Relaxed structures: Mg3HgSTe3

Films of Mg3HgSTe3 with (11-20) faces were cut to different thicknesses. Each has the bulk's composition, and bare surfaces. Indices refer to the conventional cell of the ordered crystal (P3m1). The in-plane lattice was held at the bulk's, and all atoms relaxed.

The (11-20) surface of Mg3HgSTe3 (P3m1), 4.5 Å film, relaxed in PBEsol (VASP):
16
Lattice="14.325 0 0 0 7.7142 0 0 0 15.2266" pbc="T T F"
Te 9.694 1.445 6.098
Te 13.373 6.489 6.145
Te 6.094 6.328 6.165
S 2.555 1.168 6.826
Mg 7.271 0.83 7.234
Mg 3.627 6.802 7.247
Hg 10.855 6.885 7.22
Mg 0.251 0.91 7.339
Mg 0.251 4.767 7.888
Mg 3.627 2.944 7.979
Hg 10.855 3.028 8.007
Mg 7.271 4.687 7.993
S 2.555 5.025 8.401
Te 6.094 2.471 9.062
Te 13.373 2.632 9.081
Te 9.694 5.302 9.128

The (11-20) surface of Mg3HgSTe3 (P3m1), 6.7 Å film, relaxed in PBEsol (VASP):
24
Lattice="14.325 0 0 0 7.7142 0 0 0 17.4533" pbc="T T F"
Te 9.818 1.538 6.173
Te 6.051 6.188 6.242
Te 13.654 6.251 6.253
S 2.666 1.279 6.723
Mg 7.241 0.834 6.843
Mg 0.337 0.968 6.94
Hg 11.074 6.912 6.892
Mg 3.525 6.792 7.06
Te 6.087 2.498 8.727
Hg 10.38 2.495 8.727
Mg 3.219 2.569 8.727
Te 13.381 2.617 8.727
Mg 0.16 5.215 8.727
S 2.664 5.158 8.727
Mg 6.835 5.214 8.727
Te 9.697 5.282 8.727
Mg 3.525 6.792 10.393
Mg 0.337 0.968 10.513
Mg 7.241 0.834 10.61
Hg 11.074 6.912 10.562
S 2.666 1.279 10.731
Te 6.051 6.188 11.211
Te 13.654 6.251 11.2
Te 9.818 1.538 11.28

The (11-20) surface of Mg3HgSTe3 (P3m1), 8.9 Å film, relaxed in PBEsol (VASP):
32
Lattice="14.325 0 0 0 7.7142 0 0 0 19.6799" pbc="T T F"
Te 9.786 1.493 6.122
Te 13.645 6.275 6.127
Te 6.079 6.279 6.155
S 2.687 1.203 6.881
Hg 11.105 6.929 6.902
Mg 7.28 0.825 7.062
Mg 0.372 0.858 7.116
Mg 3.681 6.798 7.33
Hg 10.601 2.564 8.544
Mg 0.168 5.192 8.539
Mg 6.945 5.157 8.498
Te 9.756 5.26 8.704
Te 6.034 2.549 8.839
Mg 3.176 2.596 8.776
Te 13.485 2.608 8.838
S 2.636 5.127 8.808
Te 6.034 6.406 10.841
Te 13.485 6.465 10.842
S 2.636 1.27 10.872
Mg 3.176 6.453 10.904
Te 9.756 1.403 10.975
Mg 0.168 1.335 11.14
Hg 10.601 6.422 11.136
Mg 6.945 1.3 11.182
Mg 3.681 2.941 12.35
Mg 0.372 4.715 12.563
Mg 7.28 4.682 12.618
Hg 11.105 3.071 12.778
S 2.687 5.06 12.799
Te 6.079 2.422 13.525
Te 13.645 2.418 13.553
Te 9.786 5.35 13.558

The (11-20) surface of Mg3HgSTe3 (P3m1), 11.1 Å film, relaxed in PBEsol (VASP):
40
Lattice="14.325 0 0 0 7.7142 0 0 0 21.9065" pbc="T T F"
Te 9.825 1.505 6.077
Te 6.094 6.222 6.235
Te 13.695 6.232 6.155
Hg 11.147 6.944 6.833
Mg 7.302 0.822 6.94
S 2.74 1.179 6.994
Mg 0.419 0.844 7.06
Mg 3.725 6.775 7.44
Hg 10.563 2.572 8.538
Mg 0.193 5.168 8.594
Mg 6.954 5.203 8.64
Te 9.775 5.277 8.634
Te 6.071 2.573 8.677
Te 13.451 2.606 8.687
Mg 3.241 2.578 8.897
S 2.648 5.092 8.896
S 2.617 1.282 10.953
Mg 6.957 1.301 10.953
Mg 0.158 1.385 10.953
Te 9.764 1.361 10.953
Mg 3.045 6.448 10.953
Te 5.918 6.434 10.953
Te 13.645 6.436 10.953
Hg 10.806 6.451 10.953
Mg 3.241 2.578 13.009
S 2.648 5.092 13.011
Te 6.071 2.573 13.23
Te 13.451 2.606 13.22
Mg 0.193 5.168 13.313
Mg 6.954 5.203 13.266
Te 9.775 5.277 13.273
Hg 10.563 2.572 13.368
Mg 3.725 6.775 14.466
Mg 0.419 0.844 14.847
S 2.74 1.179 14.913
Mg 7.302 0.822 14.966
Hg 11.147 6.944 15.074
Te 6.094 6.222 15.672
Te 9.825 1.505 15.83
Te 13.695 6.232 15.752
